Relaxed structures: BaTi2SnO6

In BaTi2SnO6, every Ti atom was replaced by Al, V, Ru or La. Each began in the structure of BaTi2SnO6, and the atoms and the lattice relaxed within its symmetry.

BaAl2SnO6 (P4/mmm), unstable to distortion according to a learned potential, relaxed in r2SCAN (VASP):
{"group": "P4/mmm", "cell": {"a": 3.801, "c": 7.379}, "sites": [["Al", "2g", 0, 0, 0.2409], ["Ba", "1d", 0.5, 0.5, 0.5], ["O", "1a", 0, 0, 0], ["O", "1b", 0, 0, 0.5], ["O", "4i", 0, 0.5, 0.2166], ["Sn", "1c", 0.5, 0.5, 0]]}

BaV2SnO6 (P4/mmm), spin-polarized, unstable to distortion according to a learned potential, relaxed in PBEsol (VASP) (doubtful):
{"group": "P4/mmm", "cell": {"a": 3.87, "c": 7.689}, "sites": [["Ba", "1d", 0.5, 0.5, 0.5], ["O", "1a", 0, 0, 0], ["O", "1b", 0, 0, 0.5], ["O", "4i", 0, 0.5, 0.2431], ["Sn", "1c", 0.5, 0.5, 0], ["V", "2g", 0, 0, 0.2454]]}

BaRu2SnO6 (P4/mmm), spin-polarized, unstable to distortion according to a learned potential, relaxed in r2SCAN (VASP):
{"group": "P4/mmm", "cell": {"a": 3.98, "c": 7.977}, "sites": [["Ba", "1d", 0.5, 0.5, 0.5], ["O", "1a", 0, 0, 0], ["O", "1b", 0, 0, 0.5], ["O", "4i", 0, 0.5, 0.2416], ["Ru", "2g", 0, 0, 0.247], ["Sn", "1c", 0.5, 0.5, 0]]}

BaRu2SnO6 (P4/mmm), spin-polarized, unstable to distortion according to a learned potential, relaxed in PBEsol (VASP) (doubtful):
{"group": "P4/mmm", "cell": {"a": 3.955, "c": 7.807}, "sites": [["Ba", "1d", 0.5, 0.5, 0.5], ["O", "1a", 0, 0, 0], ["O", "1b", 0, 0, 0.5], ["O", "4i", 0, 0.5, 0.2346], ["Ru", "2g", 0, 0, 0.2482], ["Sn", "1c", 0.5, 0.5, 0]]}

BaLa2SnO6 (P4/mmm), unstable to distortion according to a learned potential, relaxed in PBEsol (VASP):
{"group": "P4/mmm", "cell": {"a": 4.49, "c": 9.003}, "sites": [["Ba", "1d", 0.5, 0.5, 0.5], ["La", "2g", 0, 0, 0.2484], ["O", "1a", 0, 0, 0], ["O", "1b", 0, 0, 0.5], ["O", "4i", 0, 0.5, 0.2535], ["Sn", "1c", 0.5, 0.5, 0]]}

BaAl2SnO6 (P4/mmm), held on the lattice of BaTi2SnO6, relaxed in r2SCAN (VASP):
{"group": "P4/mmm", "cell": {"a": 3.963, "c": 7.907}, "sites": [["Al", "2g", 0, 0, 0.2305], ["Ba", "1d", 0.5, 0.5, 0.5], ["O", "1a", 0, 0, 0], ["O", "1b", 0, 0, 0.5], ["O", "4i", 0, 0.5, 0.213], ["Sn", "1c", 0.5, 0.5, 0]]}

BaAl2SnO6 (P4/mmm), held on the lattice of BaTi2SnO6, relaxed in PBEsol (VASP):
{"group": "P4/mmm", "cell": {"a": 3.94, "c": 7.864}, "sites": [["Al", "2g", 0, 0, 0.2354], ["Ba", "1d", 0.5, 0.5, 0.5], ["O", "1a", 0, 0, 0], ["O", "1b", 0, 0, 0.5], ["O", "4i", 0, 0.5, 0.2186], ["Sn", "1c", 0.5, 0.5, 0]]}
